Relaxed structures: FeB

Shear strain was applied to FeB between [100] and [001]. The strain is the decrease of the right angle between them, in hundredths of a radian. Only the atoms relaxed in the strained cells.

FeB (Cmcm), spin-polarized, relaxed in BEEF-vdW (VASP):
{"group": "Cmcm", "cell": {"a": 2.906, "b": 7.584, "c": 2.938}, "sites": [["B", "4c", 0, 0.4319, 0.75], ["Fe", "4c", 0, 0.1443, 0.75]]}

FeB (Cmcm), spin-polarized, relaxed in r2SCAN+rVV10 (our DFT code):
{"group": "Cmcm", "cell": {"a": 2.898, "b": 7.579, "c": 2.917}, "sites": [["B", "4c", 0, 0.4333, 0.75], ["Fe", "4c", 0, 0.1458, 0.75]]}

FeB (Cmcm), spin-polarized, relaxed in HSE12s (our DFT code) (doubtful):
{"group": "Cmcm", "cell": {"a": 3.075, "b": 7.946, "c": 2.962}, "sites": [["B", "4c", 0, 0.4479, 0.25], ["Fe", "4c", 0, 0.1544, 0.25]]}

FeB (Cmcm), spin-polarized, relaxed in HSE06 (our DFT code) (doubtful):
{"group": "Cmcm", "cell": {"a": 2.994, "b": 7.743, "c": 2.939}, "sites": [["B", "4c", 0, 0.4399, 0.25], ["Fe", "4c", 0, 0.1497, 0.25]]}

FeB (Cmcm), spin-polarized, relaxed in LDA (CP2K):
{"group": "Cmcm", "cell": {"a": 2.826, "b": 7.366, "c": 2.911}, "sites": [["B", "4c", 0, 0.4294, 0.75], ["Fe", "4c", 0, 0.1423, 0.75]]}

FeB (Cmcm), +2.25% shear strain between [100] and [001], spin-polarized, relaxed in r2SCAN (our DFT code):
{"group": "C2/c", "cell": {"a": 2.906, "b": 7.593, "c": 2.922, "beta": 91.29}, "sites": [["B", "4e", 0, 0.4337, 0.75], ["Fe", "4e", 0, 0.1457, 0.75]]}

FeB (Cmcm), +2.25% shear strain between [100] and [001], spin-polarized, relaxed in PBEsol (our DFT code):
{"group": "C2/c", "cell": {"a": 2.833, "b": 7.385, "c": 2.954, "beta": 91.29}, "sites": [["B", "4e", 0, 0.4284, 0.75], ["Fe", "4e", 0, 0.1408, 0.75]]}

FeB (Cmcm), +2.25% shear strain between [100] and [001], spin-polarized, relaxed in r2SCAN+rVV10 (our DFT code):
{"group": "C2/c", "cell": {"a": 2.899, "b": 7.579, "c": 2.918, "beta": 91.29}, "sites": [["B", "4e", 0, 0.4333, 0.75], ["Fe", "4e", 0, 0.1458, 0.75]]}

FeB (Cmcm), +2.25% shear strain between [100] and [001], spin-polarized, relaxed in LDA (CP2K):
{"group": "C2/c", "cell": {"a": 2.825, "b": 7.364, "c": 2.913, "beta": 91.29}, "sites": [["B", "4e", 0, 0.4295, 0.75], ["Fe", "4e", 0, 0.1422, 0.75]]}

FeB (Cmcm), +4.5% shear strain between [100] and [001], spin-polarized, relaxed in r2SCAN (our DFT code):
{"group": "C2/c", "cell": {"a": 2.907, "b": 7.593, "c": 2.923, "beta": 92.58}, "sites": [["B", "4e", 0, 0.4338, 0.75], ["Fe", "4e", 0, 0.1458, 0.75]]}

FeB (Cmcm), +4.5% shear strain between [100] and [001], spin-polarized, relaxed in PBEsol (our DFT code):
{"group": "C2/c", "cell": {"a": 2.833, "b": 7.385, "c": 2.955, "beta": 92.58}, "sites": [["B", "4e", 0, 0.4286, 0.75], ["Fe", "4e", 0, 0.1409, 0.75]]}

FeB (Cmcm), +4.5% shear strain between [100] and [001], spin-polarized, relaxed in r2SCAN+rVV10 (our DFT code):
{"group": "C2/c", "cell": {"a": 2.899, "b": 7.579, "c": 2.918, "beta": 92.58}, "sites": [["B", "4e", 0, 0.4335, 0.75], ["Fe", "4e", 0, 0.1459, 0.75]]}

FeB (Cmcm), +4.5% shear strain between [100] and [001], spin-polarized, relaxed in HSE06 (our DFT code) (doubtful):
{"group": "C2/c", "cell": {"a": 3.006, "b": 7.748, "c": 2.942, "beta": 92.58}, "sites": [["B", "4e", 0, 0.4446, 0.25], ["Fe", "4e", 0, 0.1532, 0.25]]}

FeB (Cmcm), +4.5% shear strain between [100] and [001], spin-polarized, relaxed in LDA (CP2K):
{"group": "C2/c", "cell": {"a": 2.825, "b": 7.364, "c": 2.914, "beta": 92.58}, "sites": [["B", "4e", 0, 0.4296, 0.75], ["Fe", "4e", 0, 0.1423, 0.75]]}

FeB (Cmcm), +6.75% shear strain between [100] and [001], spin-polarized, relaxed in r2SCAN (our DFT code):
{"group": "C2/c", "cell": {"a": 2.908, "b": 7.593, "c": 2.924, "beta": 93.87}, "sites": [["B", "4e", 0, 0.434, 0.75], ["Fe", "4e", 0, 0.1458, 0.75]]}

FeB (Cmcm), +6.75% shear strain between [100] and [001], spin-polarized, relaxed in PBEsol (our DFT code):
{"group": "C2/c", "cell": {"a": 2.834, "b": 7.385, "c": 2.956, "beta": 93.87}, "sites": [["B", "4e", 0, 0.4289, 0.75], ["Fe", "4e", 0, 0.1409, 0.75]]}

FeB (Cmcm), +6.75% shear strain between [100] and [001], spin-polarized, relaxed in BEEF-vdW (VASP):
{"group": "C2/c", "cell": {"a": 2.908, "b": 7.584, "c": 2.94, "beta": 93.87}, "sites": [["B", "4e", 0, 0.4324, 0.75], ["Fe", "4e", 0, 0.1444, 0.75]]}

FeB (Cmcm), +6.75% shear strain between [100] and [001], spin-polarized, relaxed in r2SCAN+rVV10 (our DFT code):
{"group": "C2/c", "cell": {"a": 2.9, "b": 7.579, "c": 2.919, "beta": 93.87}, "sites": [["B", "4e", 0, 0.4337, 0.75], ["Fe", "4e", 0, 0.1459, 0.75]]}

FeB (Cmcm), +6.75% shear strain between [100] and [001], spin-polarized, relaxed in HSE12s (our DFT code) (doubtful):
{"group": "C2/c", "cell": {"a": 3.076, "b": 7.949, "c": 2.964, "beta": 93.88}, "sites": [["B", "4e", 0, 0.448, 0.25], ["Fe", "4e", 0, 0.1549, 0.25]]}

FeB (Cmcm), +6.75% shear strain between [100] and [001], spin-polarized, relaxed in HSE06 (our DFT code) (doubtful):
{"group": "C2/c", "cell": {"a": 3.006, "b": 7.748, "c": 2.943, "beta": 93.87}, "sites": [["B", "4e", 0, 0.4447, 0.25], ["Fe", "4e", 0, 0.1532, 0.25]]}

FeB (Cmcm), +6.75% shear strain between [100] and [001], spin-polarized, relaxed in LDA (CP2K):
{"group": "C2/c", "cell": {"a": 2.826, "b": 7.364, "c": 2.915, "beta": 93.87}, "sites": [["B", "4e", 0, 0.4299, 0.75], ["Fe", "4e", 0, 0.1423, 0.75]]}
